Relaxed structures: Mn5O8

One point defect at a time was put into Mn5O8: Mn vacancy (site 1 of 3); O interstitial; H interstitial. The perfect cell has 26 atoms. Its lattice was held, and the atoms relaxed.

A neutral Mn vacancy (site 1 of 3) in Mn5O8 (C2/m), 26-atom cell, spin-polarized, relaxed in PBE (doubtful: this method may have relaxed the cell to another structure than the given one):
25
Lattice="0 -5.7318 0 -3.6571 2.8659 -5.1177 6.1491 2.8659 -4.4017" pbc="T T T"
O 3.159 1.333 -7.729
O 3.159 4.399 -7.729
Mn -0.193 2.866 -7.545
Mn 1.767 0 -7.145
Mn 3.881 2.866 -6.668
O 0.684 -1.425 -6.555
O 0.684 1.425 -6.555
O -2.598 2.866 -5.664
O -2.68 0 -5.594
O 2.426 0 -5.375
O 2.531 2.866 -5.201
Mn 1.352 -1.469 -4.756
Mn 1.352 1.469 -4.756
Mn 6.057 -1.375 -4.4
Mn 6.057 1.375 -4.4
O 0.206 -2.866 -4.25
O 0.181 0 -4.197
O 4.863 0 -3.902
O 4.934 -2.866 -3.8
Mn -1.321 -2.866 -3.051
O 2.02 -1.218 -2.933
O 2.02 1.218 -2.933
Mn 0.697 0 -2.399
O -0.796 -4.455 -1.857
O -0.796 -1.277 -1.857

A neutral O interstitial in Mn5O8 (C2/m), 26-atom cell, spin-polarized, relaxed in PBE (doubtful: this method may have relaxed the cell to another structure than the given one):
27
Lattice="0 -5.7318 0 -3.6571 2.8659 -5.1177 6.1491 2.8659 -4.4017" pbc="T T T"
O 3.203 1.302 -7.711
O 3.204 4.43 -7.711
Mn -0.149 2.866 -7.53
Mn 1.894 0 -7.124
Mn -1.117 0 -6.844
O 0.579 -1.297 -6.529
O 0.58 1.297 -6.529
Mn 3.845 2.866 -6.541
O -2.375 2.866 -5.719
O -2.558 0 -5.549
O 2.403 0 -5.337
O 2.438 2.866 -5.217
Mn -3.587 -1.484 -5.138
Mn -3.587 1.484 -5.137
Mn 1.289 -1.461 -4.749
Mn 1.289 1.461 -4.749
O 0.129 -2.866 -4.3
O 0.126 0 -4.21
O 4.578 -0.709 -4.053
O 4.578 0.709 -4.053
O 5.094 -2.866 -3.852
Mn -1.268 -2.866 -2.968
O 1.956 -1.313 -2.938
O 1.956 1.313 -2.938
Mn 0.659 0 -2.416
O -0.617 -4.449 -1.848
O -0.617 -1.283 -1.848

A neutral H interstitial in Mn5O8 (C2/m), 26-atom cell, spin-polarized, relaxed in PBE (doubtful: this method may have relaxed the cell to another structure than the given one):
27
Lattice="0 -5.7318 0 -3.6571 2.8659 -5.1177 6.1491 2.8659 -4.4017" pbc="T T T"
O 3.191 4.378 -7.754
O 3.24 1.261 -7.683
Mn -0.138 2.848 -7.474
Mn 1.935 -0.027 -7.154
Mn -1.059 -0.016 -6.832
Mn 3.865 2.831 -6.591
O 0.642 -1.325 -6.534
O 0.654 1.281 -6.534
O -2.389 2.719 -5.738
O -2.509 -0.023 -5.554
O 2.527 -0.031 -5.325
O 2.515 2.832 -5.205
Mn -3.622 -1.439 -5.124
Mn 1.359 -1.494 -4.747
H 4.029 0.078 -4.677
Mn 1.354 1.434 -4.743
O 0.194 -2.894 -4.322
O 0.191 -0.033 -4.225
O 4.771 0.085 -3.989
O 5.057 -2.87 -3.848
Mn -1.252 -2.915 -3.047
O 2.009 -1.339 -2.941
O 1.99 1.271 -2.919
Mn 0.66 -0.046 -2.404
O -0.65 -4.482 -1.876
O -0.644 -1.35 -1.828
Mn 0.044 -1.451 -0.038
